Relaxed structures: SrBi2ZrO6

One point defect at a time was put into SrBi2ZrO6: Sr vacancy; Bi-on-Sr antisite; Zr vacancy. The perfect cell has 40 atoms. Its lattice was held, and the atoms relaxed.

SrBi2ZrO6 (R3), relaxed in HSE06:
{"group": "R3", "cell": {"a": 6.046, "c": 15.387}, "sites": [["Bi", "3a", 0, 0, 0.2884], ["Bi", "3a", 0, 0, 0.7853], ["O", "9b", 0.0806, 0.6726, 0.0527], ["O", "9b", 0.089, 0.3436, 0.5435], ["Sr", "3a", 0, 0, 0.0005], ["Zr", "3a", 0, 0, 0.4892]]}

SrBi2ZrO6 (R3), relaxed in r2SCAN+D3(BJ):
{"group": "R3", "cell": {"a": 6.011, "c": 14.923}, "sites": [["Bi", "3a", 0, 0, 0.2794], ["Bi", "3a", 0, 0, 0.7791], ["O", "9b", 0.0073, 0.7452, 0.3859], ["O", "9b", 0.07, 0.3407, 0.5472], ["Sr", "3a", 0, 0, 0.0033], ["Zr", "3a", 0, 0, 0.4908]]}

A neutral Sr vacancy in SrBi2ZrO6 (R3), 40-atom cell, relaxed in HSE06:
{"group": "R3", "cell": {"a": 12.092, "c": 15.387}, "sites": [["Bi", "3a", 0, 0, 0.1584], ["Bi", "3a", 0, 0, 0.7153], ["Bi", "9b", 0.012, 0.5388, 0.7341], ["Bi", "9b", 0.1621, 0.8275, 0.5542], ["O", "9b", 0.0016, 0.768, 0.7992], ["O", "9b", 0.0056, 0.1505, 0.2231], ["O", "9b", 0.0492, 0.4404, 0.6359], ["O", "9b", 0.0585, 0.6962, 0.9551], ["O", "9b", 0.0651, 0.8898, 0.4634], ["O", "9b", 0.0736, 0.3978, 0.469], ["O", "9b", 0.135, 0.0165, 0.6204], ["O", "9b", 0.1697, 0.1353, 0.09], ["Sr", "9b", 0.0195, 0.481, 0.0008], ["Zr", "3a", 0, 0, 0.5191], ["Zr", "9b", 0.1666, 0.3446, 0.855]]}

A neutral Sr vacancy in SrBi2ZrO6 (R3), 40-atom cell, relaxed in PBEsol:
{"group": "R3", "cell": {"a": 11.951, "c": 15.055}, "sites": [["Bi", "3a", 0, 0, 0.1614], ["Bi", "3a", 0, 0, 0.7271], ["Bi", "9b", 0, 0.5036, 0.2298], ["Bi", "9b", 0.0128, 0.5242, 0.7377], ["O", "9b", 0.001, 0.1316, 0.6202], ["O", "9b", 0.0065, 0.7984, 0.7947], ["O", "9b", 0.0119, 0.1581, 0.2247], ["O", "9b", 0.0417, 0.8685, 0.4622], ["O", "9b", 0.042, 0.2761, 0.9654], ["O", "9b", 0.0558, 0.3715, 0.4664], ["O", "9b", 0.0644, 0.7072, 0.9531], ["O", "9b", 0.1754, 0.137, 0.0891], ["Sr", "9b", 0.0142, 0.4898, 0.0017], ["Zr", "3a", 0, 0, 0.5184], ["Zr", "9b", 0.1609, 0.3396, 0.8505]]}

A neutral Sr vacancy in SrBi2ZrO6 (R3), 40-atom cell, relaxed in r2SCAN:
{"group": "R3", "cell": {"a": 12.067, "c": 15.099}, "sites": [["Bi", "3a", 0, 0, 0.1549], ["Bi", "3a", 0, 0, 0.723], ["Bi", "9b", 0.0104, 0.5327, 0.7372], ["Bi", "9b", 0.1622, 0.8268, 0.5598], ["O", "9b", 0.0025, 0.7776, 0.7968], ["O", "9b", 0.0095, 0.1538, 0.2206], ["O", "9b", 0.0498, 0.4357, 0.6361], ["O", "9b", 0.0577, 0.8823, 0.4639], ["O", "9b", 0.063, 0.7, 0.9543], ["O", "9b", 0.0692, 0.3893, 0.4687], ["O", "9b", 0.1317, 0.0065, 0.623], ["O", "9b", 0.1728, 0.1368, 0.0852], ["Sr", "9b", 0.0174, 0.4839, 0.0008], ["Zr", "3a", 0, 0, 0.5199], ["Zr", "9b", 0.1647, 0.3435, 0.8522]]}

A neutral Sr vacancy in SrBi2ZrO6 (R3), 40-atom cell, relaxed in r2SCAN+D3(BJ):
{"group": "R3", "cell": {"a": 12.022, "c": 14.923}, "sites": [["Bi", "3a", 0, 0, 0.1542], ["Bi", "3a", 0, 0, 0.7265], ["Bi", "9b", 0.0102, 0.5296, 0.7386], ["Bi", "9b", 0.1624, 0.8272, 0.5623], ["O", "9b", 0.0035, 0.7834, 0.7955], ["O", "9b", 0.0109, 0.155, 0.2202], ["O", "9b", 0.0497, 0.2818, 0.9692], ["O", "9b", 0.0535, 0.8784, 0.4637], ["O", "9b", 0.0651, 0.7022, 0.954], ["O", "9b", 0.0656, 0.3837, 0.4685], ["O", "9b", 0.1304, 0.0025, 0.6238], ["O", "9b", 0.1734, 0.1372, 0.0837], ["Sr", "9b", 0.0163, 0.4857, 0.0006], ["Zr", "3a", 0, 0, 0.5199], ["Zr", "9b", 0.1637, 0.3427, 0.8509]]}

A neutral Bi-on-Sr antisite in SrBi2ZrO6 (R3), 40-atom cell, spin-polarized, relaxed in HSE06:
{"group": "R3", "cell": {"a": 12.092, "c": 15.387}, "sites": [["Bi", "3a", 0, 0, 0.1998], ["Bi", "3a", 0, 0, 0.7187], ["Bi", "3a", 0, 0, 0.9775], ["Bi", "9b", 0.0015, 0.5009, 0.2193], ["Bi", "9b", 0.0058, 0.5335, 0.7199], ["O", "9b", 0.037, 0.685, 0.9474], ["O", "9b", 0.0476, 0.3789, 0.4651], ["O", "9b", 0.0547, 0.8796, 0.4633], ["O", "9b", 0.0575, 0.2115, 0.9564], ["O", "9b", 0.1314, 0.0077, 0.6197], ["O", "9b", 0.1315, 0.6799, 0.4622], ["O", "9b", 0.1707, 0.699, 0.7651], ["O", "9b", 0.181, 0.0358, 0.2589], ["Sr", "9b", 0.011, 0.4839, 0.0024], ["Zr", "3a", 0, 0, 0.5196], ["Zr", "9b", 0.1629, 0.8293, 0.8458]]}

A neutral Bi-on-Sr antisite in SrBi2ZrO6 (R3), 40-atom cell, spin-polarized, relaxed in PBEsol:
{"group": "R3", "cell": {"a": 11.951, "c": 15.055}, "sites": [["Bi", "3a", 0, 0, 0.2073], ["Bi", "3a", 0, 0, 0.7307], ["Bi", "3a", 0, 0, 0.9821], ["Bi", "9b", 0.0023, 0.5016, 0.2237], ["Bi", "9b", 0.1556, 0.8194, 0.0556], ["O", "9b", 0.005, 0.1332, 0.6172], ["O", "9b", 0.0318, 0.3642, 0.4578], ["O", "9b", 0.0338, 0.6945, 0.9458], ["O", "9b", 0.0405, 0.8675, 0.4578], ["O", "9b", 0.043, 0.2077, 0.952], ["O", "9b", 0.1408, 0.6735, 0.4546], ["O", "9b", 0.1759, 0.6903, 0.7736], ["O", "9b", 0.1821, 0.4762, 0.9374], ["Sr", "9b", 0.0035, 0.4916, 0.0004], ["Zr", "3a", 0, 0, 0.5177], ["Zr", "9b", 0, 0.5025, 0.5092]]}

A neutral Bi-on-Sr antisite in SrBi2ZrO6 (R3), 40-atom cell, spin-polarized, relaxed in r2SCAN:
{"group": "R3", "cell": {"a": 12.067, "c": 15.099}, "sites": [["Bi", "3a", 0, 0, 0.2032], ["Bi", "3a", 0, 0, 0.7257], ["Bi", "3a", 0, 0, 0.9791], ["Bi", "9b", 0.0017, 0.5017, 0.2233], ["Bi", "9b", 0.0018, 0.5251, 0.7221], ["O", "9b", 0.0001, 0.1286, 0.6194], ["O", "9b", 0.0367, 0.6882, 0.9462], ["O", "9b", 0.0408, 0.3711, 0.4628], ["O", "9b", 0.0494, 0.8739, 0.461], ["O", "9b", 0.0518, 0.2111, 0.9554], ["O", "9b", 0.1372, 0.6781, 0.4588], ["O", "9b", 0.1724, 0.6974, 0.7649], ["O", "9b", 0.1834, 0.0377, 0.2639], ["Sr", "9b", 0.0076, 0.4857, 0.0009], ["Zr", "3a", 0, 0, 0.5183], ["Zr", "9b", 0.0006, 0.5031, 0.51]]}

A neutral Bi-on-Sr antisite in SrBi2ZrO6 (R3), 40-atom cell, spin-polarized, relaxed in r2SCAN+D3(BJ):
{"group": "R3", "cell": {"a": 12.022, "c": 14.923}, "sites": [["Bi", "3a", 0, 0, 0.2051], ["Bi", "3a", 0, 0, 0.7295], ["Bi", "3a", 0, 0, 0.9801], ["Bi", "9b", 0.0001, 0.5212, 0.723], ["Bi", "9b", 0.0021, 0.5021, 0.225], ["O", "9b", 0.0035, 0.1308, 0.6195], ["O", "9b", 0.0366, 0.6896, 0.9455], ["O", "9b", 0.0374, 0.3675, 0.4615], ["O", "9b", 0.0469, 0.8714, 0.4601], ["O", "9b", 0.0497, 0.211, 0.9549], ["O", "9b", 0.1391, 0.6767, 0.4568], ["O", "9b", 0.1735, 0.6967, 0.765], ["O", "9b", 0.1846, 0.0384, 0.2664], ["Sr", "9b", 0.0059, 0.4867, 0.9999], ["Zr", "3a", 0, 0, 0.518], ["Zr", "9b", 0.0008, 0.5027, 0.509]]}

A neutral Zr vacancy in SrBi2ZrO6 (R3), 40-atom cell, relaxed in HSE06:
39
Lattice="0 -6.9814 -5.1291 6.0461 3.4907 -5.1291 6.0461 -3.4907 5.1291" pbc="T T T"
Sr 6.072 -3.486 -10.151
O 7.994 -3.501 -7.238
O 4.984 -1.363 -7.207
O 5.047 -5.43 -7.05
Bi 5.959 -3.767 -5.714
Sr 3.312 -1.904 -5.084
Sr 8.872 -1.579 -4.988
O 7.09 -5.028 -4.63
O 4.062 -4.212 -4.499
O 6.463 -1.58 -4.389
O 3.425 -7.22 -4.305
O 9.936 -7.35 -4.232
O 1.078 -4.901 -4.22
O 4.078 0.355 -4.21
O 7.084 1.499 -4.129
Bi 2.886 -5.375 -3.298
Bi 9.15 -5.092 -3.257
Bi 5.938 -0.002 -3.246
Zr 9.178 -8.511 -2.789
Zr 8.841 1.68 -2.774
O 8.577 -6.784 -1.976
O 7.709 0.084 -1.987
O 2.067 -3.922 -1.934
O 1.823 0.451 -1.915
O 4.357 -5.549 -1.837
O 4.972 -1.221 -1.764
O 4.528 -8.705 -1.664
O 8.469 -3.794 -1.653
Bi 5.681 -6.987 -1.055
Bi 3.039 -1.628 -0.955
Bi 9.196 -1.954 -0.846
Sr 6.069 -0.15 0.141
O 4.745 -6.706 0.783
O 3.68 -2.841 0.767
O 7.71 -1.887 0.758
O 7.274 -5.407 1.14
Bi 6.381 -3.66 1.785
Zr 6.214 -6.951 2.36
O 5.668 -5.211 3.318

A neutral Zr vacancy in SrBi2ZrO6 (R3), 40-atom cell, relaxed in PBEsol:
39
Lattice="0 -6.9 -5.0182 5.9756 3.45 -5.0182 5.9756 -3.45 5.0182" pbc="T T T"
Sr 5.986 -3.446 -9.889
O 7.928 -3.407 -7.035
O 5.005 -5.347 -6.933
O 4.977 -1.489 -6.922
Bi 5.954 -3.515 -5.665
Sr 3.108 -1.861 -5.015
Sr 5.993 -6.919 -4.863
Sr 8.857 -1.573 -4.849
O 7.157 -4.86 -4.597
O 4.04 -4.094 -4.517
O 6.474 -1.63 -4.368
O 9.76 -7.289 -4.151
O 3.486 -7.151 -4.166
O 1.023 -4.794 -4.156
O 10.516 -3.315 -4.145
O 3.971 0.295 -4.141
O 7.135 1.465 -4.119
Bi 8.998 -5.063 -3.321
Bi 2.914 -5.254 -3.238
Bi 5.882 -0.015 -3.221
Zr 9.02 -8.464 -2.676
Zr 8.844 1.658 -2.638
O 8.244 -6.782 -1.921
O 2.048 -3.764 -1.884
O 7.685 0.07 -1.919
O 4.411 -5.413 -1.774
O 1.828 0.333 -1.806
O 8.335 -3.736 -1.721
O 11.462 -1.727 -1.697
O 4.996 -1.247 -1.72
O 4.606 -8.714 -1.59
Bi 5.796 -6.853 -0.899
Bi 9.052 -1.878 -0.894
Bi 2.999 -1.62 -0.939
O 3.788 -2.86 0.84
O 7.521 -1.883 0.782
O 6.87 -5.39 0.897
Bi 6.154 -3.528 1.726
Zr 6.056 -6.898 2.392

A neutral Zr vacancy in SrBi2ZrO6 (R3), 40-atom cell, relaxed in r2SCAN:
39
Lattice="0 -6.9666 -5.0329 6.0333 3.4833 -5.0329 6.0333 -3.4833 5.0329" pbc="T T T"
Sr 6.056 -3.466 -9.937
O 7.987 -3.469 -7.031
O 5.003 -1.44 -7.019
O 5.039 -5.431 -6.918
Bi 5.997 -3.653 -5.623
Sr 3.261 -1.884 -5.04
Sr 6.015 -7.063 -4.85
Sr 8.904 -1.597 -4.832
O 7.114 -4.971 -4.511
O 4.059 -4.17 -4.474
O 6.478 -1.62 -4.354
O 9.876 -7.38 -4.208
O 3.431 -7.206 -4.204
O 1.064 -4.85 -4.155
O 4.037 0.324 -4.154
O 7.12 1.484 -4.084
Bi 9.105 -5.101 -3.315
Bi 2.906 -5.33 -3.24
Bi 5.92 -0.014 -3.208
Zr 9.135 -8.527 -2.714
Zr 8.86 1.68 -2.674
Zr 0.135 -3.465 -2.644
O 8.466 -6.784 -1.981
O 2.082 -3.873 -1.851
O 7.717 0.078 -1.917
O 4.404 -5.506 -1.79
O 1.796 0.431 -1.846
O 8.43 -3.78 -1.738
O 11.632 -1.727 -1.718
O 4.995 -1.268 -1.73
O 4.574 -8.704 -1.589
Bi 5.763 -6.949 -0.988
Bi 3.016 -1.661 -0.967
Bi 9.152 -1.909 -0.903
O 7.644 -1.911 0.733
O 4.712 -6.708 0.821
O 3.724 -2.839 0.779
O 7.188 -5.409 1.072
Bi 6.321 -3.621 1.709

A neutral Zr vacancy in SrBi2ZrO6 (R3), 40-atom cell, relaxed in r2SCAN+D3(BJ):
39
Lattice="0 -6.941 -4.9745 6.0111 3.4705 -4.9745 6.0111 -3.4705 4.9745" pbc="T T T"
Sr 6.029 -3.448 -9.807
O 7.975 -3.439 -6.923
O 4.995 -1.467 -6.916
O 5.022 -5.414 -6.84
Bi 5.979 -3.605 -5.558
Sr 3.225 -1.87 -4.991
Sr 5.985 -7.027 -4.77
Sr 8.888 -1.597 -4.758
O 7.084 -4.943 -4.438
O 4.038 -4.142 -4.444
O 6.474 -1.624 -4.305
O 9.823 -7.368 -4.179
O 3.425 -7.174 -4.153
O 1.062 -4.824 -4.113
O 4.019 0.312 -4.115
O 7.112 1.476 -4.047
Bi 9.06 -5.091 -3.319
Bi 2.906 -5.3 -3.2
Bi 5.901 -0.013 -3.173
Zr 9.092 -8.51 -2.675
Zr 0.122 -3.461 -2.591
Zr 8.845 1.679 -2.623
O 8.397 -6.767 -1.971
O 7.695 0.084 -1.877
O 4.417 -5.462 -1.772
O 2.081 -3.844 -1.82
O 8.387 -3.772 -1.751
O 1.782 0.417 -1.817
O 11.58 -1.722 -1.682
O 4.995 -1.278 -1.709
O 4.584 -8.68 -1.562
Bi 5.785 -6.903 -0.959
Bi 3.003 -1.661 -0.965
Bi 9.11 -1.894 -0.92
O 7.602 -1.92 0.714
O 4.679 -6.697 0.829
O 3.73 -2.831 0.778
O 7.113 -5.401 1.015
Bi 6.271 -3.599 1.674
